BaPb2Te2Se (Immm)

This crystal was derived from SrPb2Te3 (Immm) by replacing 33.3% of the Te by Se in an ordered pattern, then replacing Sr by Ba.

r2SCAN: meta-GGA DFT (VASP), gave the structure
HSE06: hybrid DFT (VASP), at the r2SCAN geometry
PBEsol: plane-wave DFT (VASP), relaxed for itself
PET-OMat-S: machine-learned potential, relaxed for itself

Computing times, on virtual CPUs of a shared Intel Xeon server
Method | k-points | One run
r2SCAN (VASP) | 6×6×6 | not given
r2SCAN (GPAW) | 6×6×6 | 7.8 min on 8 CPUs
PBEsol (VASP) | 6×6×6 | not given
GLLB-SC (GPAW) | 6×6×6 | 4.1 min on 2 CPUs
HSE06 (VASP) | 3×3×3 | not given
RS-DDH (VASP) | 3×3×3 | not given
PET-OMat-S | n/a | under 1 s on 1 CPU
One run is the wall time to compute the 6-atom cell from scratch, at fixed geometry with those k-points, plus any analysis of its bands, orbitals and charges, which differs between methods. One run of RS-DDH (VASP) leaves out the run for its permittivity.

Spin-orbit coupling is left out of the properties listed below, though the crystal holds Pb and Te.

The crystal is orthorhombic (Immm). Its primitive cell in POSCAR format:
BaPb2Te2Se
1.0
-4.6632 0 0
0 6.5583 0
2.3316 -3.2791 -7.0055
Ba Se Te Pb
1 1 2 2
Direct
0 0 0
0 0.5 0
0.3185 0.8185 0.637
0.6815 0.1815 0.363
0.6561 0.6561 0.3121
0.3439 0.3439 0.6879

Ba has 2 Se at 3.28 and 4 Te at 3.45 Å.

Property | r2SCAN | HSE06 | PBEsol | PET-OMat-S
Band gap (eV) | 1.54 | 1.72 | 1.13 | n/a
Formation energy (eV/atom) | −1.086 | n/a | −0.890 | −0.913
Volume per atom (Å³) | 35.71 | n/a | 34.16 | 36.25
Bulk modulus (GPa) | 40 | n/a | n/a | 36
Harmonic-mean electron mass (m_e) | 0.212 | n/a | 0.178 | n/a
Shear modulus (GPa) | 17 | n/a | n/a | 16
Debye temperature from elasticity (K) | 161 | n/a | n/a | 155

In r2SCAN the gap is indirect; the valence edge is mainly Te p and Pb s; the conduction edge is mainly Pb p. GLLB-SC in the program GPAW disagrees on the band gap, giving 2.26 eV.

At 0 K, local-orbital LDA in the program SIESTA finds no imaginary vibration at the zone centre.